Hf4RhCu (P4/mmm)

Hf4RhCu was modelled from Hf4RhAu (P4/mmm) by replacing Au by Cu.

Method
Structure relaxed by r2SCAN in a DFT program. Relaxed separately: the hybrid HSE06.

Computing times, on virtual CPUs of a shared AMD EPYC server
Method | k-points | One run
r2SCAN | 11×11×4 | 56 s on 1 CPU
r2SCAN+SOC | 11×11×4 | 84 s on 2 CPUs
HSE06 | 9×9×3 | 31 s on 6 CPUs
PBEsol+DMFT (w2dynamics) | 12×12×4 | not given
One run is the wall time to compute the 6-atom cell from scratch, at fixed geometry with those k-points, plus any analysis of its bands, orbitals and charges, which differs between methods. DMFT's k-points and times are for primitive cells, which can have fewer atoms, and one run covers its bands and all the iterations of its loop.

The plasma energy is the unscreened one, from the bands' slopes on the Fermi surface, which was sampled on a fine grid of its own, and not on the k-mesh. It is not the plasmon's energy, which is shifted by transitions between bands. Among metals that have been measured, Drude fits to optical data mostly come within 10% of such values for simple and noble metals. They are up to about 40% lower for transition metals and their compounds, and lower still for strongly correlated ones. The mean over directions is a root mean square, and can be far from the value in any one direction: here the values in the basal plane and along c differ by a factor of up to 1.6. Spin-orbit coupling can matter with Hf: in tests on metals with 5d elements, it lowered the plasma energy by 5% typically and 17% at most. The resistivity is only the part that phonons cause in a perfect, ordered crystal, by the Boltzmann equation with harmonic phonons and no thermal expansion. In tests, half of 74 compounds measured 1.1 to 2 times r2SCAN's value, or 1.2 to 2.1 times PBEsol's, in part from their defects. A quarter measured more, carbides often several times as much, and a few about a third less than was computed. Spin-orbit coupling is left out, and can matter with Hf: in tests with Ta, W, Re, Ir and Pt, leaving it out put the resistivity 4 to 36% low. The mean over directions is the inverse of the mean conductivity, and is near a polycrystal's value. HSE06 tends to make a metal's bands too wide and its moments too large, so a GGA is often nearer to measurement.

Structure
data_Hf4RhCu
_symmetry_space_group_name_H-M 'P4/mmm'
_symmetry_Int_Tables_number 123
_cell_length_a 3.209
_cell_length_b 3.209
_cell_length_c 10.861
_cell_angle_alpha 90
_cell_angle_beta 90
_cell_angle_gamma 90
loop_
_atom_site_label
_atom_site_fract_x
_atom_site_fract_y
_atom_site_fract_z
Rh1 0 0 0
Hf1 0 0 0.3421
Hf2 0.5 0.5 0.1535
Cu1 0.5 0.5 0.5

Stability
At 0 K, r2SCAN finds no imaginary vibration in a supercell of 192 atoms.

Properties
Property | r2SCAN | HSE06
Formation energy (eV/atom) | −0.392 | −0.424
Volume per atom (Å³) | 18.64 | 18.89
Resistivity from phonons at 300 K (mean over directions), in μΩ cm | 25.3 | n/a
Drude plasma energy (mean over directions), in eV | 3.82 | n/a

It has no band gap in r2SCAN. It has none in HSE06 either. Dynamical mean-field theory (PBEsol+DMFT in w2dynamics; U = 4.5 eV and J = 0.67 eV on Rh d) describes the paramagnet at 600 K. Such results depend on U and J. The paramagnet is a Fermi liquid. It has a mass enhancement of 1.0 and no large unscreened d moment.